Relaxed structures from a DFT study of Mo on Zr's site in ZrO2 (Pca21)

They can include metastable forms and reference structures, such as a clean host or a free molecule. Learned potentials proposed many of the starting structures, and made any amorphous part.

A periodic cell (MoO64Zr31, charge +1, net moment 1 μB), relaxed in HSE06:
96
Lattice="10.5722 0 0 5.2861 -10.1442 0 5.2861 0 -10.1948" pbc="T T T"
Zr 16.028 -8.956 -10.182
Zr 18.637 -6.269 -10.161
Zr 13.384 -6.248 -10.18
Zr 10.748 -3.889 -10.183
Zr 16.019 -3.878 -10.19
Zr 8.113 -1.209 -10.163
Zr 13.396 -1.174 -10.19
O 14.677 -9.982 -8.907
O 20.016 -9.896 -8.949
O 12.009 -5.258 -8.901
O 17.299 -5.235 -8.919
O 9.378 -4.903 -8.912
O 14.649 -4.902 -8.916
O 6.717 -0.165 -8.94
O 12.047 -0.152 -8.903
O 11.227 -8.009 -8.53
O 16.572 -7.922 -8.397
O 13.909 -7.286 -8.392
O 8.633 -7.249 -8.365
O 6.012 -2.861 -8.392
O 11.299 -2.862 -8.39
O 8.655 -2.203 -8.382
O 13.944 -2.168 -8.389
Zr 5.133 -1.176 -7.653
Zr 13.072 -8.981 -7.648
Zr 18.339 -8.932 -7.623
Zr 10.399 -6.253 -7.635
Zr 15.685 -6.258 -7.63
Zr 7.764 -3.882 -7.633
Zr 13.05 -3.869 -7.636
Zr 10.43 -1.189 -7.621
O 9.13 -9.975 -6.382
O 14.411 -9.97 -6.362
O 6.482 -5.238 -6.368
O 11.765 -5.231 -6.369
O 9.135 -4.908 -6.373
O 14.407 -4.9 -6.364
O 6.494 -0.166 -6.378
O 11.771 -0.161 -6.343
O 12.461 -7.908 -5.917
O 9.844 -7.289 -5.858
O 7.202 -7.929 -5.832
O 15.128 -7.284 -5.841
O 7.217 -2.869 -5.831
O 12.495 -2.852 -5.848
O 4.573 -2.199 -5.844
O 9.854 -2.203 -5.832
Zr 10.739 -8.959 -5.094
Zr 16.021 -8.948 -5.076
Zr 8.092 -6.255 -5.092
Zr 13.371 -6.26 -5.101
Zr 5.446 -3.872 -5.09
Zr 10.742 -3.879 -5.086
Zr 8.094 -1.189 -5.085
Zr 13.386 -1.186 -5.087
O 9.374 -9.965 -3.816
O 14.661 -9.975 -3.805
O 6.723 -5.245 -3.813
O 12.021 -5.24 -3.816
O 9.372 -4.9 -3.818
O 14.661 -4.901 -3.815
O 6.733 -0.16 -3.821
O 12.026 -0.179 -3.771
O 6.021 -7.928 -3.291
O 11.309 -7.922 -3.312
O 8.645 -7.275 -3.282
O 13.951 -7.286 -3.301
O 6.017 -2.864 -3.286
O 11.301 -2.863 -3.286
O 3.377 -2.218 -3.299
O 8.656 -2.198 -3.272
Zr 5.137 -6.253 -2.57
Zr 7.773 -8.946 -2.539
Zr 13.058 -8.948 -2.538
Zr 10.41 -6.257 -2.542
Zr 7.768 -3.879 -2.537
Zr 13.057 -3.889 -2.541
Zr 5.123 -1.192 -2.544
Zr 10.403 -1.19 -2.536
O 9.107 -10 -1.264
O 6.49 -5.267 -1.261
O 11.765 -5.235 -1.264
O 3.846 -4.982 -1.26
O 9.133 -4.9 -1.264
O 6.497 -0.171 -1.266
O 14.457 -9.923 -1.229
O 1.121 -0.066 -1.216
O 12.478 -7.92 -0.751
O 9.81 -7.306 -0.757
O 1.916 -2.84 -0.762
O 4.564 -2.235 -0.751
O 7.146 -7.977 -0.681
O 4.59 -7.43 -0.728
O 7.221 -2.869 -0.727
O 9.855 -2.193 -0.742
Mo 5.486 -8.938 -0.003

A periodic cell (MoO64Zr31, net moment 2 μB), relaxed in HSE06:
96
Lattice="10.5722 0 0 5.2861 -10.1442 0 5.2861 0 -10.1948" pbc="T T T"
Mo 10.783 -8.973 -10.156
Zr 16.023 -8.961 -10.19
Zr 13.367 -6.269 -10.185
Zr 18.677 -6.289 -10.172
Zr 10.742 -3.88 -10.181
Zr 16.024 -3.892 -10.187
Zr 8.093 -1.191 -10.185
O 14.649 -9.974 -8.916
O 19.946 -9.931 -8.936
O 12.018 -5.239 -8.907
O 17.301 -5.243 -8.912
O 9.379 -4.898 -8.905
O 14.654 -4.899 -8.909
O 6.696 -0.17 -8.923
O 12.01 -0.173 -8.913
O 11.291 -7.938 -8.484
O 16.573 -7.938 -8.39
O 13.928 -7.282 -8.386
O 6.003 -2.866 -8.381
O 11.29 -2.865 -8.375
O 8.641 -2.201 -8.381
O 13.934 -2.183 -8.382
O 8.637 -7.254 -8.349
Zr 5.118 -1.175 -7.652
Zr 13.052 -8.965 -7.649
Zr 18.339 -8.953 -7.645
Zr 10.408 -6.26 -7.641
Zr 15.695 -6.26 -7.64
Zr 7.762 -3.887 -7.634
Zr 13.052 -3.875 -7.636
Zr 10.409 -1.186 -7.636
O 9.129 -9.976 -6.374
O 14.412 -9.972 -6.37
O 6.482 -5.244 -6.362
O 11.772 -5.237 -6.366
O 9.133 -4.903 -6.363
O 14.413 -4.901 -6.359
O 6.488 -0.168 -6.371
O 11.774 -0.171 -6.359
O 12.479 -7.921 -5.882
O 7.211 -7.939 -5.837
O 9.859 -7.284 -5.843
O 15.133 -7.283 -5.844
O 7.216 -2.872 -5.827
O 12.5 -2.864 -5.832
O 4.571 -2.206 -5.835
O 9.858 -2.202 -5.833
Zr 10.739 -8.96 -5.087
Zr 16.024 -8.953 -5.092
Zr 8.093 -6.26 -5.09
Zr 13.384 -6.262 -5.09
Zr 5.452 -3.885 -5.079
Zr 10.738 -3.881 -5.084
Zr 8.096 -1.191 -5.088
Zr 13.388 -1.19 -5.085
O 9.376 -9.977 -3.82
O 14.664 -9.976 -3.82
O 6.737 -5.244 -3.807
O 12.021 -5.244 -3.817
O 9.378 -4.904 -3.812
O 14.667 -4.913 -3.802
O 6.737 -0.166 -3.819
O 12.018 -0.177 -3.795
O 6.014 -7.931 -3.312
O 11.302 -7.933 -3.297
O 8.654 -7.283 -3.291
O 13.939 -7.289 -3.292
O 6.012 -2.864 -3.282
O 11.297 -2.867 -3.279
O 3.37 -2.216 -3.287
O 8.656 -2.201 -3.278
Zr 13.067 -8.96 -2.532
Zr 7.754 -8.947 -2.53
Zr 5.128 -6.286 -2.517
Zr 10.41 -6.263 -2.537
Zr 7.77 -3.879 -2.535
Zr 13.054 -3.894 -2.535
Zr 5.124 -1.188 -2.543
Zr 10.412 -1.179 -2.527
O 9.128 -9.982 -1.27
O 14.449 -9.959 -1.265
O 6.486 -5.241 -1.26
O 11.771 -5.247 -1.267
O 3.846 -4.934 -1.254
O 9.126 -4.908 -1.262
O 6.497 -0.176 -1.27
O 1.19 -0.141 -1.228
O 7.17 -7.931 -0.758
O 12.48 -7.941 -0.738
O 4.562 -7.337 -0.709
O 9.832 -7.293 -0.744
O 1.925 -2.864 -0.741
O 7.214 -2.863 -0.728
O 4.562 -2.212 -0.739
O 9.854 -2.21 -0.734
Zr 8.111 -1.169 0

A periodic cell (MoO64Zr31, charge -1, net moment 3 μB), relaxed in HSE06:
96
Lattice="10.5722 0 0 5.2861 -10.1442 0 5.2861 0 -10.1948" pbc="T T T"
Zr 18.702 -6.291 -10.191
Mo 10.926 -8.875 -10.007
O 19.944 -9.955 -8.958
O 14.648 -9.969 -8.928
O 17.297 -5.252 -8.916
O 12.007 -5.248 -8.909
O 9.365 -4.878 -8.911
O 14.652 -4.891 -8.912
O 6.733 -0.177 -8.889
O 12.005 -0.173 -8.93
O 16.575 -7.946 -8.378
O 13.93 -7.272 -8.385
O 6.001 -2.865 -8.383
O 11.294 -2.868 -8.391
O 8.64 -2.198 -8.384
O 13.934 -2.195 -8.363
O 8.636 -7.247 -8.349
O 11.276 -7.928 -8.21
Zr 18.355 -8.965 -7.672
Zr 5.115 -1.164 -7.667
Zr 10.405 -1.187 -7.664
Zr 13.068 -8.948 -7.618
Zr 15.701 -6.257 -7.647
Zr 10.39 -6.217 -7.611
Zr 7.756 -3.882 -7.649
Zr 13.051 -3.879 -7.636
O 9.144 -9.962 -6.385
O 14.434 -9.975 -6.381
O 6.481 -5.247 -6.365
O 11.776 -5.232 -6.352
O 9.118 -4.895 -6.357
O 14.418 -4.898 -6.364
O 6.498 -0.177 -6.363
O 11.788 -0.18 -6.391
O 9.863 -2.205 -5.856
O 12.528 -7.957 -5.782
O 7.227 -7.948 -5.844
O 9.865 -7.254 -5.788
O 15.145 -7.28 -5.848
O 7.21 -2.875 -5.834
O 12.501 -2.867 -5.827
O 4.573 -2.2 -5.833
Zr 10.742 -8.954 -5.096
Zr 16.038 -8.966 -5.113
Zr 8.088 -6.27 -5.076
Zr 13.395 -6.256 -5.073
Zr 5.449 -3.886 -5.084
Zr 10.732 -3.87 -5.07
Zr 8.099 -1.194 -5.101
Zr 13.389 -1.18 -5.106
O 14.66 -9.969 -3.853
O 9.364 -9.972 -3.83
O 6.737 -5.236 -3.816
O 12.019 -5.245 -3.815
O 9.377 -4.91 -3.815
O 14.666 -4.912 -3.808
O 6.725 -0.187 -3.821
O 12.007 -0.175 -3.843
O 11.271 -7.951 -3.277
O 6.003 -7.935 -3.319
O 8.634 -7.276 -3.263
O 13.927 -7.28 -3.274
O 5.998 -2.865 -3.284
O 11.289 -2.875 -3.272
O 3.355 -2.206 -3.293
O 8.656 -2.235 -3.332
Zr 5.114 -1.18 -2.55
Zr 7.73 -8.969 -2.541
Zr 13.047 -8.976 -2.545
Zr 5.118 -6.299 -2.499
Zr 10.407 -6.268 -2.545
Zr 7.765 -3.883 -2.55
Zr 13.055 -3.891 -2.538
Zr 10.402 -1.16 -2.521
O 14.285 -10.12 -1.384
O 9.118 -9.964 -1.279
O 11.782 -5.257 -1.276
O 6.495 -5.237 -1.264
O 3.852 -4.901 -1.263
O 9.136 -4.894 -1.272
O 1.219 -0.205 -1.294
O 6.432 -0.165 -1.27
O 12.501 -7.96 -0.725
O 7.238 -7.91 -0.749
O 4.577 -7.284 -0.722
O 9.866 -7.257 -0.725
O 1.934 -2.885 -0.728
O 7.202 -2.867 -0.75
O 4.554 -2.204 -0.743
O 9.858 -2.233 -0.733
Zr 10.721 -8.955 -0.002
Zr 8.097 -6.239 -0.001
Zr 5.446 -3.882 -0.003
Zr 10.747 -3.896 0.001
Zr 2.792 -1.174 -0.012
Zr 8.091 -1.183 -0.005

A periodic cell (MoO64Zr31, charge -2, net moment 2 μB), relaxed in HSE06:
96
Lattice="10.5722 0 0 5.2861 -10.1442 0 5.2861 0 -10.1948" pbc="T T T"
Zr 18.722 -6.308 -10.184
Zr 13.383 -6.246 -10.191
Zr 10.724 -3.868 -10.193
Zr 16.036 -3.899 -10.189
Mo 11.108 -8.885 -9.927
O 14.646 -9.991 -8.969
O 19.955 -9.962 -8.958
O 11.997 -5.267 -8.9
O 17.295 -5.272 -8.92
O 9.358 -4.874 -8.909
O 14.647 -4.879 -8.909
O 12.005 -0.178 -8.939
O 6.687 -0.346 -8.847
O 16.562 -7.963 -8.374
O 13.933 -7.243 -8.393
O 5.979 -2.921 -8.357
O 11.297 -2.876 -8.387
O 8.651 -2.221 -8.397
O 13.927 -2.205 -8.361
O 8.615 -7.233 -8.332
O 11.185 -7.961 -8.066
Zr 18.369 -8.971 -7.689
Zr 12.986 -8.942 -7.701
Zr 15.695 -6.262 -7.652
Zr 7.745 -3.884 -7.652
Zr 5.103 -1.178 -7.666
Zr 10.394 -1.182 -7.673
Zr 10.375 -6.205 -7.588
Zr 13.05 -3.891 -7.633
O 9.145 -9.964 -6.389
O 14.439 -9.985 -6.422
O 6.478 -5.255 -6.356
O 14.416 -4.899 -6.355
O 6.492 -0.179 -6.351
O 11.8 -0.194 -6.405
O 11.771 -5.226 -6.341
O 9.11 -4.885 -6.349
O 7.235 -7.96 -5.854
O 15.15 -7.275 -5.85
O 9.865 -2.204 -5.862
O 9.856 -7.229 -5.753
O 7.211 -2.869 -5.837
O 12.502 -2.87 -5.824
O 4.567 -2.209 -5.816
O 12.531 -7.947 -5.745
Zr 16.026 -8.974 -5.156
Zr 10.756 -8.937 -5.112
Zr 8.078 -6.273 -5.077
Zr 13.407 -6.267 -5.059
Zr 5.452 -3.894 -5.073
Zr 10.732 -3.859 -5.061
Zr 8.099 -1.172 -5.126
Zr 13.39 -1.185 -5.111
O 14.66 -9.961 -3.877
O 11.994 -0.187 -3.851
O 9.366 -9.97 -3.85
O 6.759 -5.223 -3.804
O 12.028 -5.242 -3.808
O 9.386 -4.901 -3.809
O 14.687 -4.921 -3.789
O 6.723 -0.186 -3.823
O 6 -7.935 -3.375
O 11.268 -7.95 -3.265
O 8.645 -7.271 -3.281
O 6.001 -2.855 -3.285
O 11.288 -2.87 -3.267
O 3.35 -2.203 -3.289
O 8.662 -2.226 -3.347
O 13.935 -7.274 -3.238
Zr 7.728 -8.959 -2.578
Zr 13.044 -8.979 -2.551
Zr 5.112 -1.171 -2.563
Zr 5.151 -6.337 -2.451
Zr 10.41 -6.261 -2.547
Zr 7.771 -3.861 -2.544
Zr 13.06 -3.891 -2.529
Zr 10.395 -1.149 -2.52
O 8.972 -0.006 -1.42
O 9.112 -9.944 -1.303
O 11.782 -5.254 -1.276
O 6.487 -5.188 -1.26
O 3.847 -4.901 -1.253
O 9.131 -4.894 -1.269
O 1.221 -0.168 -1.286
O 6.415 -0.157 -1.276
O 7.224 -7.813 -0.904
O 4.552 -2.198 -0.756
O 12.518 -7.968 -0.72
O 4.629 -7.263 -0.672
O 9.877 -7.25 -0.722
O 1.932 -2.878 -0.726
O 7.204 -2.845 -0.744
O 9.867 -2.234 -0.733
Zr 10.72 -8.95 -0.008
Zr 2.79 -1.153 -0.024
Zr 8.104 -1.169 -0.005

A periodic cell (MoO64Zr31, charge -3, net moment 1 μB), relaxed in HSE06:
96
Lattice="10.5722 0 0 5.2861 -10.1442 0 5.2861 0 -10.1948" pbc="T T T"
Zr 10.712 -3.854 -10.181
Zr 15.992 -3.924 -10.184
Zr 13.226 -6.441 -10.048
Mo 11.221 -8.67 -9.884
O 14.649 -9.982 -8.963
O 19.948 -9.935 -8.956
O 17.286 -5.255 -8.908
O 9.348 -4.871 -8.923
O 14.638 -4.888 -8.884
O 6.704 -0.254 -8.883
O 12.004 -0.171 -8.947
O 11.98 -5.216 -8.848
O 16.551 -7.956 -8.369
O 5.991 -2.886 -8.365
O 11.304 -2.855 -8.375
O 8.645 -2.21 -8.399
O 13.938 -2.191 -8.353
O 8.617 -7.222 -8.336
O 13.899 -7.193 -8.198
O 11.121 -8.104 -7.844
Zr 18.384 -8.97 -7.703
Zr 7.755 -3.878 -7.652
Zr 10.4 -1.183 -7.674
Zr 5.12 -1.137 -7.691
Zr 13.002 -8.951 -7.65
Zr 10.404 -6.246 -7.613
Zr 15.705 -6.247 -7.629
Zr 13.074 -3.89 -7.623
O 9.162 -9.965 -6.394
O 14.46 -9.996 -6.411
O 9.141 -4.899 -6.371
O 11.822 -0.208 -6.423
O 6.497 -5.255 -6.342
O 11.803 -5.263 -6.326
O 14.444 -4.879 -6.331
O 6.527 -0.227 -6.34
O 7.256 -7.971 -5.869
O 9.875 -2.222 -5.858
O 15.176 -7.265 -5.819
O 7.235 -2.893 -5.821
O 12.512 -2.889 -5.813
O 4.585 -2.211 -5.823
O 12.577 -7.994 -5.652
O 9.874 -7.216 -5.725
Zr 16.034 -8.985 -5.173
Zr 10.77 -8.934 -5.126
Zr 8.094 -6.277 -5.08
Zr 5.463 -3.894 -5.053
Zr 10.745 -3.891 -5.063
Zr 8.114 -1.194 -5.101
Zr 13.412 -1.2 -5.131
Zr 13.429 -6.262 -5.042
O 9.377 -9.989 -3.868
O 14.669 -9.977 -3.874
O 11.995 -0.214 -3.88
O 6.781 -5.234 -3.78
O 12.036 -5.249 -3.791
O 9.394 -4.921 -3.812
O 14.707 -4.939 -3.781
O 6.729 -0.192 -3.816
O 5.99 -7.952 -3.442
O 8.648 -7.296 -3.307
O 5.999 -2.856 -3.276
O 11.278 -2.878 -3.265
O 3.353 -2.215 -3.299
O 8.659 -2.242 -3.322
O 11.245 -7.965 -3.228
O 13.938 -7.272 -3.216
Zr 7.72 -8.997 -2.633
Zr 13.036 -8.969 -2.554
Zr 5.118 -1.176 -2.565
Zr 10.358 -6.275 -2.504
Zr 7.785 -3.891 -2.494
Zr 13.051 -3.891 -2.524
Zr 10.402 -1.15 -2.506
Zr 5.182 -6.372 -2.432
O 14.259 -10.14 -1.423
O 9.102 -9.942 -1.313
O 11.762 -5.269 -1.255
O 3.822 -4.886 -1.256
O 9.127 -4.902 -1.266
O 6.416 -0.161 -1.278
O 1.235 -0.149 -1.299
O 6.44 -5.17 -1.225
O 7.099 -7.753 -1.122
O 4.542 -2.186 -0.755
O 12.488 -7.958 -0.715
O 4.576 -7.252 -0.687
O 9.787 -7.29 -0.666
O 1.914 -2.871 -0.734
O 7.2 -2.829 -0.729
O 9.863 -2.229 -0.723
Zr 10.718 -8.959 -0.012
Zr 13.42 -6.283 0.001
Zr 8.114 -1.153 -0.001
Zr 2.767 -1.14 -0.037

A periodic cell (MoO64Zr31, charge -4), relaxed in HSE06:
96
Lattice="10.5722 0 0 5.2861 -10.1442 0 5.2861 0 -10.1948" pbc="T T T"
Zr 18.714 -6.289 -10.188
Zr 16.001 -3.914 -10.187
Zr 10.691 -3.833 -10.192
Zr 13.234 -6.488 -10.021
Mo 11.382 -8.733 -9.873
O 14.684 -10.012 -8.964
O 12.002 -0.178 -8.952
O 19.925 -9.973 -8.942
O 17.286 -5.26 -8.907
O 11.966 -5.247 -8.853
O 9.341 -4.87 -8.923
O 14.635 -4.899 -8.886
O 6.68 -0.338 -8.843
O 16.55 -7.962 -8.37
O 11.302 -2.877 -8.376
O 8.649 -2.218 -8.385
O 13.927 -2.221 -8.358
O 8.606 -7.219 -8.322
O 5.971 -2.913 -8.346
O 13.921 -7.194 -8.162
O 11.103 -8.083 -7.832
Zr 18.386 -8.979 -7.714
Zr 12.973 -8.938 -7.675
Zr 7.752 -3.866 -7.656
Zr 5.094 -1.161 -7.671
Zr 10.399 -1.201 -7.677
Zr 10.392 -6.241 -7.608
Zr 15.715 -6.245 -7.628
Zr 13.069 -3.917 -7.635
O 9.156 -9.965 -6.392
O 14.46 -10.006 -6.425
O 9.139 -4.893 -6.37
O 11.827 -0.215 -6.437
O 6.499 -5.258 -6.335
O 11.805 -5.268 -6.322
O 14.446 -4.879 -6.326
O 6.513 -0.216 -6.332
O 7.258 -7.974 -5.877
O 15.185 -7.259 -5.807
O 7.23 -2.885 -5.823
O 12.511 -2.892 -5.823
O 4.581 -2.216 -5.809
O 9.877 -2.224 -5.848
O 9.874 -7.206 -5.717
O 12.577 -7.984 -5.618
Zr 16.03 -8.991 -5.198
Zr 10.773 -8.925 -5.126
Zr 8.09 -6.275 -5.084
Zr 10.751 -3.894 -5.065
Zr 8.108 -1.186 -5.115
Zr 13.405 -1.203 -5.135
Zr 13.445 -6.259 -5.02
Zr 5.464 -3.903 -5.039
O 9.375 -9.99 -3.884
O 14.664 -9.972 -3.887
O 11.987 -0.214 -3.901
O 6.801 -5.224 -3.78
O 12.045 -5.241 -3.78
O 9.403 -4.922 -3.818
O 14.722 -4.944 -3.77
O 6.727 -0.188 -3.817
O 5.99 -7.954 -3.473
O 8.66 -7.298 -3.324
O 5.995 -2.85 -3.276
O 11.27 -2.874 -3.274
O 3.343 -2.21 -3.305
O 8.644 -2.239 -3.328
O 11.246 -7.962 -3.214
O 13.952 -7.274 -3.188
Zr 7.715 -8.99 -2.656
Zr 13.036 -8.97 -2.556
Zr 5.11 -1.169 -2.566
Zr 10.361 -6.263 -2.505
Zr 7.786 -3.887 -2.486
Zr 13.049 -3.87 -2.495
Zr 10.387 -1.152 -2.524
Zr 5.212 -6.406 -2.385
O 14.257 -10.138 -1.426
O 9.126 -9.894 -1.348
O 11.77 -5.273 -1.25
O 9.148 -4.885 -1.278
O 1.206 -0.151 -1.341
O 6.419 -0.161 -1.282
O 7.068 -7.685 -1.216
O 6.431 -5.132 -1.234
O 3.821 -4.883 -1.248
O 4.534 -2.171 -0.771
O 12.498 -7.966 -0.705
O 9.794 -7.28 -0.663
O 1.891 -2.851 -0.739
O 7.194 -2.82 -0.725
O 9.853 -2.225 -0.727
O 4.595 -7.235 -0.641
Zr 10.716 -8.962 -0.018
Zr 8.115 -1.149 -0.002
Zr 2.743 -1.033 -0.03

A periodic cell (MoO64Zr31, charge +1, net moment 1 μB), relaxed in DD-RSH-CAM:
96
Lattice="10.5722 0 0 5.2861 -10.1442 0 5.2861 0 -10.1948" pbc="T T T"
Mo 10.771 -8.919 -10.168
Zr 16.022 -8.948 -10.163
Zr 13.377 -6.256 -10.167
Zr 10.746 -3.883 -10.166
Zr 16.01 -3.869 -10.173
Zr 13.385 -1.18 -10.181
Zr 18.624 -6.269 -10.142
Zr 8.112 -1.224 -10.138
O 14.708 -10.007 -8.895
O 20.043 -9.906 -8.947
O 12.035 -5.243 -8.889
O 17.324 -5.214 -8.911
O 9.406 -4.92 -8.904
O 14.675 -4.92 -8.903
O 6.758 -0.17 -8.918
O 12.077 -0.13 -8.892
O 11.247 -7.996 -8.552
O 16.591 -7.896 -8.421
O 8.646 -7.26 -8.382
O 13.926 -7.312 -8.417
O 6.033 -2.839 -8.414
O 11.324 -2.84 -8.414
O 8.686 -2.236 -8.402
O 13.964 -2.188 -8.416
Zr 13.081 -8.983 -7.635
Zr 18.351 -8.925 -7.61
Zr 10.4 -6.253 -7.618
Zr 15.686 -6.266 -7.613
Zr 7.767 -3.877 -7.615
Zr 13.058 -3.861 -7.621
Zr 5.138 -1.177 -7.647
Zr 10.441 -1.197 -7.6
O 9.107 -9.995 -6.377
O 14.388 -9.993 -6.355
O 6.451 -5.217 -6.359
O 11.739 -5.206 -6.356
O 9.11 -4.935 -6.368
O 14.377 -4.923 -6.354
O 6.468 -0.147 -6.369
O 11.749 -0.141 -6.33
O 7.185 -7.906 -5.858
O 12.446 -7.886 -5.942
O 9.826 -7.314 -5.884
O 15.11 -7.308 -5.863
O 7.202 -2.847 -5.855
O 12.481 -2.828 -5.872
O 4.556 -2.222 -5.871
O 9.84 -2.227 -5.854
Zr 10.736 -8.951 -5.08
Zr 16.019 -8.94 -5.059
Zr 8.085 -6.263 -5.076
Zr 13.363 -6.272 -5.083
Zr 5.441 -3.861 -5.076
Zr 10.739 -3.87 -5.066
Zr 8.089 -1.195 -5.071
Zr 13.385 -1.19 -5.073
O 9.401 -9.986 -3.809
O 14.687 -9.994 -3.802
O 6.747 -5.228 -3.799
O 12.049 -5.217 -3.806
O 9.399 -4.923 -3.811
O 14.691 -4.92 -3.808
O 12.052 -0.161 -3.755
O 6.761 -0.14 -3.812
O 6.039 -7.903 -3.319
O 11.325 -7.894 -3.342
O 8.665 -7.3 -3.311
O 13.966 -7.31 -3.322
O 6.036 -2.835 -3.312
O 11.32 -2.84 -3.308
O 3.395 -2.245 -3.327
O 8.677 -2.223 -3.303
Zr 5.143 -6.257 -2.557
Zr 7.773 -8.934 -2.517
Zr 13.062 -8.943 -2.524
Zr 10.414 -6.264 -2.527
Zr 7.773 -3.873 -2.522
Zr 13.063 -3.884 -2.525
Zr 5.122 -1.197 -2.527
Zr 10.402 -1.195 -2.522
O 9.068 -10.027 -1.255
O 6.461 -5.241 -1.25
O 11.733 -5.209 -1.255
O 3.815 -5.011 -1.255
O 9.104 -4.919 -1.256
O 6.454 -0.145 -1.256
O 14.402 -9.97 -1.237
O 1.068 -0.018 -1.205
O 12.463 -7.892 -0.774
O 4.585 -7.469 -0.761
O 9.802 -7.329 -0.782
O 1.898 -2.812 -0.785
O 7.201 -2.843 -0.758
O 4.548 -2.265 -0.775
O 9.836 -2.222 -0.766
O 7.141 -7.937 -0.71

A periodic cell (MoO64Zr31, net moment 2 μB), relaxed in DD-RSH-CAM:
96
Lattice="10.5722 0 0 5.2861 -10.1442 0 5.2861 0 -10.1948" pbc="T T T"
Zr 16.018 -8.954 -10.175
Zr 13.364 -6.276 -10.169
Zr 18.673 -6.296 -10.156
Zr 10.739 -3.874 -10.165
Zr 16.022 -3.886 -10.171
Zr 8.09 -1.196 -10.169
Zr 13.393 -1.175 -10.179
Mo 10.78 -8.964 -10.148
O 14.674 -9.994 -8.908
O 19.974 -9.949 -8.93
O 12.046 -5.22 -8.9
O 17.328 -5.222 -8.906
O 9.406 -4.918 -8.897
O 14.68 -4.919 -8.901
O 12.038 -0.151 -8.905
O 6.72 -0.148 -8.917
O 11.308 -7.918 -8.505
O 16.589 -7.916 -8.413
O 8.652 -7.274 -8.369
O 13.943 -7.305 -8.408
O 6.019 -2.842 -8.405
O 11.307 -2.843 -8.398
O 8.658 -2.224 -8.404
O 13.952 -2.205 -8.404
Zr 13.055 -8.962 -7.634
Zr 18.342 -8.946 -7.629
Zr 10.412 -6.266 -7.627
Zr 15.699 -6.265 -7.625
Zr 7.764 -3.882 -7.619
Zr 13.054 -3.87 -7.62
Zr 5.123 -1.177 -7.638
Zr 10.412 -1.191 -7.622
O 9.101 -9.998 -6.367
O 14.384 -9.994 -6.362
O 6.456 -5.223 -6.353
O 11.746 -5.218 -6.357
O 9.105 -4.925 -6.356
O 14.385 -4.922 -6.351
O 11.747 -0.151 -6.35
O 6.462 -0.148 -6.362
O 7.194 -7.917 -5.859
O 12.465 -7.898 -5.905
O 9.843 -7.306 -5.866
O 15.117 -7.305 -5.867
O 12.483 -2.841 -5.855
O 4.556 -2.229 -5.861
O 9.841 -2.225 -5.857
O 7.199 -2.849 -5.85
Zr 10.737 -8.954 -5.072
Zr 16.021 -8.946 -5.075
Zr 8.091 -6.267 -5.074
Zr 13.383 -6.269 -5.073
Zr 5.448 -3.879 -5.063
Zr 10.734 -3.876 -5.069
Zr 8.095 -1.199 -5.07
Zr 13.386 -1.196 -5.069
O 9.406 -9.999 -3.814
O 14.691 -9.996 -3.812
O 6.765 -5.224 -3.8
O 12.05 -5.223 -3.811
O 9.405 -4.925 -3.804
O 14.693 -4.933 -3.793
O 12.046 -0.157 -3.787
O 6.765 -0.146 -3.813
O 6.03 -7.909 -3.33
O 11.319 -7.91 -3.321
O 8.671 -7.306 -3.313
O 13.956 -7.313 -3.312
O 6.028 -2.841 -3.305
O 11.314 -2.844 -3.304
O 3.388 -2.24 -3.31
O 8.674 -2.225 -3.3
Zr 13.068 -8.955 -2.517
Zr 7.759 -8.941 -2.515
Zr 5.131 -6.292 -2.5
Zr 10.413 -6.269 -2.523
Zr 7.771 -3.873 -2.52
Zr 13.056 -3.887 -2.521
Zr 5.127 -1.194 -2.527
Zr 10.417 -1.183 -2.514
O 9.101 -10.003 -1.263
O 14.416 -9.987 -1.263
O 6.46 -5.221 -1.251
O 11.743 -5.225 -1.261
O 9.097 -4.929 -1.254
O 6.469 -0.155 -1.26
O 3.817 -4.954 -1.248
O 1.166 -0.119 -1.22
O 7.154 -7.907 -0.783
O 12.463 -7.918 -0.762
O 9.815 -7.314 -0.768
O 1.908 -2.84 -0.764
O 7.198 -2.841 -0.751
O 4.545 -2.236 -0.762
O 9.838 -2.232 -0.758
O 4.544 -7.356 -0.73
